Triclinic ZnIn2S2TeSe from first principles

This crystal was derived from ZnGa2S2Te2 (P1) by replacing 50% of the Te by Se in an ordered pattern, then replacing Ga by In.

How was it computed?
HSE06: hybrid DFT (VASP), gave the structure
r2SCAN: meta-GGA DFT (VASP), relaxed for itself
PBEsol+U: plane-wave DFT (VASP; U = 7.5 eV on Zn d), relaxed for itself

Computing times, on virtual CPUs of a shared Intel Xeon server
Method | k-points | One run
HSE06 (VASP) | 2×2×2 | 8.7 min on 1 CPU
r2SCAN (VASP) | 5×5×5 | 3.4 min on 6 CPUs
PBEsol+U (VASP) | 5×5×5 | 3.1 min on 1 CPU
LAK (VASP) | 5×5×5 | 14 min on 2 CPUs
rMS-RPBEl (VASP) | 5×5×5 | 9.2 min on 2 CPUs
One run is the wall time to compute the 7-atom cell from scratch, at fixed geometry with those k-points, plus any analysis of its bands, orbitals and charges, which differs between methods. Semilocal runs correct the energies, forces and stresses of HSE06 (VASP) for a coarse k-mesh, and a single run's time leaves them out.

Spin-orbit coupling is left out of the properties listed below, though the crystal holds Te. The formation energy's elemental references include the S8 molecule. Optical values are for the mean permittivity over polarisations, from direct transitions, broadened by 0.1 eV or more, and lack excitons, local fields and phonons. They have a k-mesh of their own (8×8×8), which can leave them a few per cent off. For HSE06 they come from its own bands, often on a coarser mesh. The onset of absorption is not the band gap. In tests on known crystals, it was typically 23% too low in PBEsol and 8% too low in r2SCAN, but 9% too high with the hybrid HSE06. The HSE06 k-mesh is coarse, which can put its gap about 0.1 eV off.

Where are the atoms?
The crystal is triclinic (P1). Its primitive cell in extended XYZ format, in Å:
7
Lattice="-2.2271 -1.0005 -5.1561 -2.2433 5.3658 0.068 6.97 0.0547 -0.0715" pbc="T T T"
S -1.267 4.511 -1.859
S 2.279 2.986 -3.338
Zn 6.877 0.109 -0.097
In 1.116 3.996 -1.378
In 4.585 2.434 -2.587
Se 4.529 0.785 -0.563
Te -0.845 1.161 -4.466

What does the calculation predict?
Property | Method and value
Band gap (eV) | HSE06 gives 1.93, r2SCAN gives 1.43, PBEsol+U gives 0.95
Formation energy (eV/atom) | HSE06 gives −0.671, r2SCAN gives −0.709
Volume per atom (Å³) | HSE06 gives 27.72, r2SCAN gives 27.56, PBEsol+U gives 26.38
Onset of strong absorption (10 per μm), in eV | HSE06 gives 3.09, r2SCAN gives 2.55

In HSE06 the gap is direct; the valence edge is mainly Te p and S p. The hybrid DD-RSH-CAM in the program VASP has no result, as it needs a permittivity, and no sound one was reached.

What is known of its stability?
At 0 K, the machine-learned potential SevenNet-l3i5 finds no imaginary vibration in a supercell of 56 atoms.